Computed properties of WMo2VS3O5 (Cm)

This crystal was derived from WMo2VS8 (Cm; itself made from MoS2 by substitution) by replacing 62.5% of the S by O in an ordered pattern.

Method
The geometry is from PBE+D3(BJ) (420 eV cutoff) under symmetry constraints.

Computing times, on virtual CPUs of a shared Intel Xeon (Granite Rapids) server
Method | k-points | One run
PBE+D3(BJ) | 9×6×9 | 3.1 min on 2 CPUs
r2SCAN | 9×6×9 | 5.5 min on 1 CPU
One run is the wall time to compute the 12-atom cell from scratch, at fixed geometry with those k-points, plus any analysis of its bands, orbitals and charges, which differs between methods.

The density of states is a broadened average over interpolated bands, and can be 20% or more from the value at the Fermi level itself. The orbitals' densities at the program's own Fermi level add up to more than the PBE+D3(BJ) density of states. Two such values in three are over 10% too low, and some by half. The formation energy's elemental references include the S8 molecule.

Structure
The crystal is monoclinic (Cm). Its primitive cell in extended XYZ format, in Å:
12
Lattice="0 2.9283 0 -0.8099 0 4.9584 11.3508 1.4641 0.2482" pbc="T T T"
O 3.782 1.464 1.909
O 6.995 2.928 3.274
O 3.431 2.928 4.416
O 1.055 2.928 3.998
O 9.424 1.464 1.266
S 0.98 1.464 1.458
S 9.636 2.928 3.732
S 6.732 1.464 0.728
V 8.106 1.464 2.689
Mo 7.704 2.928 5.14
Mo 2.098 1.464 4.999
W 2.491 2.928 2.589

Properties
Property | PBE+D3(BJ)
Formation energy (eV/atom) | −1.531
Volume per atom (Å³) | 13.78
Density of states within 0.4 eV of E_F (states/eV per atom) | 0.19

It has no band gap in PBE+D3(BJ), and the states at the Fermi level are mainly V d and Mo d.

Stability
Its PBE+D3(BJ) energy of mixing from WMo2VS8 and WMo2VO8 in the Cm structure is +53 meV/atom.